Relaxed structures: Ni3Au2CuSn6

Films of Ni3Au2CuSn6 with (10-10) faces were cut to different thicknesses. Each has the bulk's composition, and bare surfaces. Indices refer to the conventional cell of the ordered crystal (P-31m). On the hexagonal axes of the simpler crystal in which Cu and Au aren't told apart, (10-10) is of the type {11-20}. The in-plane lattice was held at the bulk's, and all atoms relaxed.

Ni3Au2CuSn6 (P-31m), relaxed in PBEsol:
{"group": "P-31m", "cell": {"a": 7.055, "c": 5.201}, "sites": [["Au", "2d", "1/3", "2/3", 0.5], ["Cu", "1b", 0, 0, 0.5], ["Ni", "1a", 0, 0, 0], ["Ni", "2c", "1/3", "2/3", 0], ["Sn", "6k", 0, 0.3262, 0.78]]}

Ni3Au2CuSn6 (P-31m), relaxed in r2SCAN+rVV10:
{"group": "P-31m", "cell": {"a": 7.057, "c": 5.213}, "sites": [["Au", "2d", "1/3", "2/3", 0.5], ["Cu", "1b", 0, 0, 0.5], ["Ni", "1a", 0, 0, 0], ["Ni", "2c", "1/3", "2/3", 0], ["Sn", "6k", 0, 0.3263, 0.7811]]}

The (10-10) surface of Ni3Au2CuSn6 (P-31m), 6.1 Å film, relaxed in r2SCAN:
12
Lattice="7.0882 0 0 0 5.2376 0 0 0 17.0686" pbc="T T F"
Sn 4.759 1.202 6.59
Au 0 2.619 6.594
Sn 2.329 4.036 6.59
Ni 0 0 6.689
Ni 3.544 0 8.534
Sn 1.316 1.146 8.534
Cu 3.544 2.619 8.534
Sn 5.773 4.092 8.534
Ni 0 0 10.379
Sn 4.759 1.202 10.479
Au 0 2.619 10.475
Sn 2.329 4.036 10.479

The (10-10) surface of Ni3Au2CuSn6 (P-31m), 6.1 Å film, relaxed in PBEsol:
12
Lattice="7.0553 0 0 0 5.2011 0 0 0 17.0686" pbc="T T F"
Sn 4.733 1.198 6.595
Au 0 2.601 6.588
Sn 2.322 4.004 6.595
Ni 0 0 6.69
Ni 3.528 0 8.534
Sn 1.305 1.153 8.534
Cu 3.528 2.601 8.534
Sn 5.75 4.048 8.534
Ni 0 0 10.378
Sn 4.733 1.198 10.474
Au 0 2.601 10.481
Sn 2.322 4.004 10.474

The (10-10) surface of Ni3Au2CuSn6 (P-31m), 6.1 Å film, relaxed in r2SCAN+rVV10:
12
Lattice="7.057 0 0 0 5.2126 0 0 0 17.0686" pbc="T T F"
Sn 4.727 1.199 6.583
Au 0 2.606 6.599
Sn 2.33 4.014 6.583
Ni 0 0 6.684
Ni 3.529 0 8.534
Sn 1.305 1.138 8.534
Cu 3.529 2.606 8.534
Sn 5.752 4.074 8.534
Ni 0 0 10.384
Sn 4.727 1.199 10.486
Au 0 2.606 10.47
Sn 2.33 4.014 10.486

The (10-10) surface of Ni3Au2CuSn6 (P-31m), 12.2 Å film, relaxed in r2SCAN:
24
Lattice="7.0882 0 0 0 5.2376 0 0 0 23.1715" pbc="T T F"
Sn 4.725 1.219 6.513
Sn 2.363 4.018 6.513
Ni 0 0 6.638
Au 0 2.619 6.551
Ni 3.544 0 8.494
Sn 1.267 1.129 8.518
Cu 3.544 2.619 8.524
Sn 5.821 4.109 8.518
Sn 4.693 1.15 10.507
Au 0 2.619 10.533
Sn 2.395 4.088 10.507
Ni 0 0 10.568
Ni 3.544 0 12.604
Au 3.544 2.619 12.639
Sn 1.149 1.15 12.665
Sn 5.939 4.088 12.665
Cu 0 2.619 14.647
Ni 0 0 14.678
Sn 4.811 1.129 14.653
Sn 2.277 4.109 14.653
Ni 3.544 0 16.534
Au 3.544 2.619 16.62
Sn 1.181 1.219 16.659
Sn 5.908 4.018 16.659

The (10-10) surface of Ni3Au2CuSn6 (P-31m), 12.2 Å film, relaxed in PBEsol:
24
Lattice="7.0553 0 0 0 5.2011 0 0 0 23.1715" pbc="T T F"
Sn 4.703 1.216 6.54
Sn 2.353 3.985 6.54
Ni 0 0 6.647
Au 0 2.601 6.552
Ni 3.528 0 8.512
Sn 1.259 1.135 8.527
Cu 3.528 2.601 8.544
Sn 5.797 4.066 8.527
Sn 4.67 1.15 10.516
Au 0 2.601 10.535
Sn 2.386 4.051 10.516
Ni 0 0 10.567
Ni 3.528 0 12.604
Au 3.528 2.601 12.636
Sn 1.142 1.15 12.655
Sn 5.913 4.051 12.655
Sn 4.786 1.135 14.644
Cu 0 2.601 14.628
Sn 2.269 4.066 14.644
Ni 0 0 14.659
Ni 3.528 0 16.524
Sn 1.175 1.216 16.631
Au 3.528 2.601 16.62
Sn 5.88 3.985 16.631

The (10-10) surface of Ni3Au2CuSn6 (P-31m), 12.2 Å film, relaxed in r2SCAN+rVV10:
24
Lattice="7.057 0 0 0 5.2126 0 0 0 23.1715" pbc="T T F"
Sn 4.692 1.215 6.519
Sn 2.365 3.998 6.519
Ni 0 0 6.644
Au 0 2.606 6.567
Ni 3.529 0 8.509
Sn 1.259 1.123 8.528
Cu 3.529 2.606 8.537
Sn 5.798 4.089 8.528
Sn 4.671 1.148 10.512
Au 0 2.606 10.536
Sn 2.386 4.065 10.512
Ni 0 0 10.571
Ni 3.529 0 12.6
Au 3.529 2.606 12.636
Sn 1.143 1.148 12.659
Sn 5.914 4.065 12.659
Sn 4.787 1.123 14.643
Cu 0 2.606 14.634
Sn 2.27 4.089 14.643
Ni 0 0 14.663
Ni 3.529 0 16.528
Au 3.529 2.606 16.605
Sn 1.164 1.215 16.652
Sn 5.893 3.998 16.652

The (10-10) surface of Ni3Au2CuSn6 (P-31m), 18.3 Å film, relaxed in r2SCAN:
36
Lattice="7.0882 0 0 0 5.2376 0 0 0 29.2744" pbc="T T F"
Sn 4.722 1.221 6.495
Au 0 2.619 6.534
Sn 2.367 4.017 6.495
Ni 0 0 6.618
Ni 3.544 0 8.482
Sn 1.264 1.129 8.499
Cu 3.544 2.619 8.518
Sn 5.824 4.109 8.499
Sn 4.697 1.141 10.498
Au 0 2.619 10.523
Sn 2.391 4.097 10.498
Ni 0 0 10.552
Ni 3.544 0 12.596
Sn 1.152 1.149 12.636
Au 3.544 2.619 12.612
Sn 5.936 4.088 12.636
Ni 0 0 14.637
Sn 4.788 1.137 14.637
Cu 0 2.619 14.637
Sn 2.3 4.1 14.637
Sn 1.152 1.149 16.638
Sn 5.936 4.088 16.638
Ni 3.544 0 16.679
Au 3.544 2.619 16.663
Ni 0 0 18.722
Sn 4.697 1.141 18.777
Au 0 2.619 18.751
Sn 2.391 4.097 18.777
Ni 3.544 0 20.793
Sn 1.264 1.129 20.775
Cu 3.544 2.619 20.756
Sn 5.824 4.109 20.775
Ni 0 0 22.657
Au 0 2.619 22.74
Sn 4.722 1.221 22.78
Sn 2.367 4.017 22.78

The (10-10) surface of Ni3Au2CuSn6 (P-31m), 18.3 Å film, relaxed in PBEsol:
36
Lattice="7.0553 0 0 0 5.2011 0 0 0 29.2744" pbc="T T F"
Sn 4.701 1.217 6.538
Sn 2.355 3.984 6.538
Ni 0 0 6.645
Au 0 2.601 6.551
Ni 3.528 0 8.514
Sn 1.256 1.135 8.525
Sn 5.799 4.066 8.525
Cu 3.528 2.601 8.552
Sn 4.675 1.14 10.52
Au 0 2.601 10.542
Sn 2.381 4.061 10.52
Ni 0 0 10.57
Ni 3.528 0 12.61
Sn 1.145 1.151 12.645
Au 3.528 2.601 12.62
Sn 5.91 4.05 12.645
Ni 0 0 14.637
Sn 4.768 1.14 14.637
Cu 0 2.601 14.637
Sn 2.288 4.061 14.637
Sn 1.145 1.151 16.63
Sn 5.91 4.05 16.63
Ni 3.528 0 16.664
Au 3.528 2.601 16.654
Ni 0 0 18.704
Au 0 2.601 18.733
Sn 4.675 1.14 18.755
Sn 2.381 4.061 18.755
Sn 1.256 1.135 20.749
Cu 3.528 2.601 20.722
Sn 5.799 4.066 20.749
Ni 3.528 0 20.761
Ni 0 0 22.63
Sn 4.701 1.217 22.737
Au 0 2.601 22.723
Sn 2.355 3.984 22.737

The (10-10) surface of Ni3Au2CuSn6 (P-31m), 18.3 Å film, relaxed in r2SCAN+rVV10:
36
Lattice="7.057 0 0 0 5.2126 0 0 0 29.2744" pbc="T T F"
Sn 4.689 1.219 6.516
Sn 2.368 3.993 6.516
Ni 0 0 6.639
Au 0 2.606 6.563
Ni 3.529 0 8.508
Sn 1.256 1.124 8.523
Cu 3.529 2.606 8.546
Sn 5.801 4.088 8.523
Sn 4.675 1.139 10.515
Au 0 2.606 10.539
Sn 2.382 4.074 10.515
Ni 0 0 10.569
Ni 3.529 0 12.604
Sn 1.146 1.148 12.645
Au 3.529 2.606 12.62
Sn 5.911 4.065 12.645
Ni 0 0 14.637
Sn 4.766 1.134 14.637
Cu 0 2.606 14.637
Sn 2.291 4.078 14.637
Sn 1.146 1.148 16.63
Sn 5.911 4.065 16.63
Ni 3.529 0 16.671
Au 3.529 2.606 16.655
Ni 0 0 18.706
Au 0 2.606 18.735
Sn 4.675 1.139 18.76
Sn 2.382 4.074 18.76
Cu 3.529 2.606 20.728
Ni 3.529 0 20.767
Sn 1.256 1.124 20.751
Sn 5.801 4.088 20.751
Ni 0 0 22.636
Au 0 2.606 22.712
Sn 4.689 1.219 22.759
Sn 2.368 3.993 22.759
